Relaxed structures: AlB6P5As2

One point defect at a time was put into AlB6P5As2: Al-on-P antisite (site 2 of 5); As vacancy (next to 1 B). The perfect cell has 42 atoms. Its lattice was held, and the atoms relaxed.

AlB6P5As2 (Cm), relaxed in r2SCAN (VASP):
{"group": "Cm", "cell": {"a": 5.693, "b": 3.287, "c": 19.768, "beta": 95.51}, "sites": [["Al", "2a", 0.1395, 0, 0.4169], ["As", "2a", 0.2532, 0, 0.7601], ["As", "2a", 0.3292, 0.5, 0.486], ["B", "2a", 0.0742, 0.5, 0.723], ["B", "2a", 0.2103, 0.5, 0.1308], ["B", "2a", 0.2887, 0, 0.8661], ["B", "2a", 0.3637, 0.5, 0.5926], ["B", "2a", 0.4212, 0, 0.2636], ["B", "2a", 0.4994, 0.5, 0.9982], ["P", "2a", 0.0408, 0.5, 0.6237], ["P", "2a", 0.0989, 0, 0.2966], ["P", "2a", 0.1769, 0.5, 0.0308], ["P", "2a", 0.3878, 0, 0.1634], ["P", "2a", 0.466, 0.5, 0.8981]]}

AlB6P5As2 (Cm), relaxed in PBEsol (VASP):
{"group": "Cm", "cell": {"a": 5.649, "b": 3.261, "c": 19.849, "beta": 95.44}, "sites": [["Al", "2a", 0.1378, 0, 0.4134], ["As", "2a", 0.254, 0, 0.7618], ["As", "2a", 0.3298, 0.5, 0.4894], ["B", "2a", 0.075, 0.5, 0.7247], ["B", "2a", 0.2097, 0.5, 0.1293], ["B", "2a", 0.289, 0, 0.8669], ["B", "2a", 0.3654, 0.5, 0.5957], ["B", "2a", 0.4202, 0, 0.261], ["B", "2a", 0.4992, 0.5, 0.9978], ["P", "2a", 0.0422, 0.5, 0.6262], ["P", "2a", 0.0976, 0, 0.2934], ["P", "2a", 0.1767, 0.5, 0.0301], ["P", "2a", 0.3871, 0, 0.1616], ["P", "2a", 0.4662, 0.5, 0.8986]]}

A neutral Al-on-P antisite (site 2 of 5) in AlB6P5As2 (Cm), 42-atom cell, relaxed in r2SCAN (VASP):
42
Lattice="0 -5.6927 0 -4.9301 2.8464 0 1.6434 -0.9488 -19.6764" pbc="T T T"
P -1.643 -2.844 -19.079
P -3.289 -0.001 -19.079
P 0.002 -0.001 -19.076
B -1.643 -2.845 -17.117
B -3.288 -0.001 -17.117
B 0.001 -0.001 -17.115
P -3.287 -1.898 -16.476
P 0 -1.898 -16.476
P -1.643 0.949 -16.495
B -3.287 -1.897 -14.505
B 0 -1.898 -14.505
B -1.644 0.949 -14.547
P -0.004 -3.797 -13.884
P -1.643 -0.944 -13.884
P -3.283 1.896 -13.884
Al -0.339 -3.991 -11.522
Al -1.643 -0.557 -11.522
Al -2.948 1.702 -11.522
As -1.643 -2.454 -10.021
As -3.627 -0.196 -10.021
As 0.34 -0.196 -10.021
B -1.643 -2.649 -8.012
B -3.457 -0.098 -8.012
B 0.171 -0.099 -8.011
Al -1.643 0.949 -7.541
P -3.287 -1.897 -7.362
P 0 -1.898 -7.362
B -3.287 -1.898 -5.41
B 0 -1.898 -5.41
B -1.643 0.949 -5.388
As -0.011 -3.802 -4.704
As -1.643 -0.936 -4.704
As -3.275 1.891 -4.705
B 0.006 -3.792 -2.618
B -1.643 -0.955 -2.618
B -3.292 1.901 -2.619
P -1.644 -2.848 -2
P -3.285 0.001 -2
P -0.001 0.001 -2
B -1.644 -2.848 -0.035
B -3.285 0.001 -0.035
B -0.001 0 -0.035

A neutral Al-on-P antisite (site 2 of 5) in AlB6P5As2 (Cm), 42-atom cell, relaxed in PBEsol (VASP):
42
Lattice="0 -5.6487 0 -4.8919 2.8244 0 1.6306 -0.9415 -19.7593" pbc="T T T"
P -1.631 -2.823 -19.166
P -3.263 -0.001 -19.166
P 0.001 -0.001 -19.163
B -1.631 -2.823 -17.206
B -3.263 -0.001 -17.206
B 0.001 -0.001 -17.204
P -3.261 -1.883 -16.567
P 0 -1.883 -16.567
P -1.631 0.942 -16.582
B -3.261 -1.883 -14.6
B 0 -1.883 -14.6
B -1.631 0.942 -14.629
P 0 -3.766 -13.978
P -1.631 -0.941 -13.978
P -3.261 1.883 -13.978
Al -0.325 -3.953 -11.602
Al -1.631 -0.566 -11.602
Al -2.937 1.696 -11.602
As -1.631 -2.427 -10.027
As -3.606 -0.199 -10.027
As 0.343 -0.198 -10.027
B -1.631 -2.628 -8.01
B -3.431 -0.098 -8.01
B 0.17 -0.098 -8.01
Al -1.631 0.942 -7.568
P -3.261 -1.883 -7.362
P 0 -1.883 -7.362
B -3.261 -1.883 -5.414
B 0 -1.883 -5.414
B -1.63 0.941 -5.402
As -0.011 -3.772 -4.703
As -1.63 -0.929 -4.703
As -3.25 1.876 -4.704
B 0.005 -3.763 -2.62
B -1.631 -0.947 -2.62
B -3.266 1.885 -2.621
P -1.631 -2.826 -2.001
P -3.26 0.001 -2.001
P -0.001 0 -2.001
B -1.631 -2.826 -0.039
B -3.26 0.001 -0.039
B -0.001 0 -0.039

A neutral As vacancy (next to 1 B) in AlB6P5As2 (Cm), 42-atom cell, relaxed in r2SCAN (VASP):
41
Lattice="0 -5.6927 0 -4.9301 2.8464 0 1.6434 -0.9488 -19.6764" pbc="T T T"
P -1.644 -2.846 -19.058
P -3.287 0 -19.056
P 0 0 -19.058
B -1.644 -2.846 -17.074
B -3.287 0 -17.071
B 0 0 -17.074
P -1.642 -4.743 -16.421
P -3.287 -1.899 -16.421
P -0.002 -1.896 -16.421
B -3.287 -1.895 -14.435
B 0.002 -1.899 -14.435
B -1.646 0.948 -14.435
P -3.287 -3.794 -13.778
P -0.001 -3.795 -13.778
P -1.643 -0.949 -13.779
Al 0.311 -3.616 -11.365
Al -1.953 -0.77 -11.366
Al -3.286 1.539 -11.365
As -1.643 -2.846 -10.225
As 0 -0.001 -10.225
B -1.643 -2.847 -8.11
B 0 0 -8.11
B -3.287 0 -7.932
P -3.287 -1.887 -7.486
P 0.009 -1.903 -7.486
P -1.652 0.943 -7.486
B -1.638 -4.741 -5.5
B -3.287 -1.904 -5.5
B -0.005 -1.895 -5.5
As 0.004 -3.793 -4.768
As -1.647 -0.947 -4.768
As -3.287 1.893 -4.768
B 0.001 -3.794 -2.658
B -1.645 -0.948 -2.658
B -3.287 1.896 -2.658
P -1.643 -2.846 -2.021
P -3.287 0 -2.018
P 0 0 -2.021
B -1.643 -2.846 -0.034
B -3.287 0 -0.032
B 0 0 -0.034

A neutral As vacancy (next to 1 B) in AlB6P5As2 (Cm), 42-atom cell, relaxed in PBEsol (VASP):
41
Lattice="0 -5.6487 0 -4.8919 2.8244 0 1.6306 -0.9415 -19.7593" pbc="T T T"
P -1.631 -2.824 -19.14
P -3.261 0 -19.14
P 0 0 -19.14
B -1.631 -2.825 -17.157
B -3.262 0 -17.155
B 0 0 -17.157
P -1.63 -4.707 -16.501
P -3.261 -1.884 -16.501
P -0.001 -1.882 -16.502
B -3.261 -1.879 -14.516
B 0.003 -1.884 -14.516
B -1.634 0.94 -14.516
P -3.261 -3.762 -13.858
P -0.004 -3.768 -13.858
P -1.627 -0.943 -13.858
Al 0.305 -3.589 -11.432
Al -1.936 -0.765 -11.431
Al -3.262 1.53 -11.432
As -1.631 -2.825 -10.238
As 0 0 -10.238
B -1.63 -2.825 -8.126
B 0 0 -8.126
B -3.261 0 -7.95
P -3.261 -1.877 -7.5
P 0.005 -1.886 -7.5
P -1.636 0.938 -7.5
B -1.625 -4.704 -5.517
B -3.261 -1.89 -5.517
B -0.006 -1.88 -5.517
As 0.004 -3.763 -4.773
As -1.635 -0.939 -4.773
As -3.261 1.878 -4.773
B 0.002 -3.765 -2.664
B -1.632 -0.94 -2.664
B -3.261 1.881 -2.664
P -1.631 -2.824 -2.023
P -3.261 0 -2.02
P 0 0 -2.023
B -1.631 -2.824 -0.037
B -3.261 0 -0.034
B 0 0 -0.037
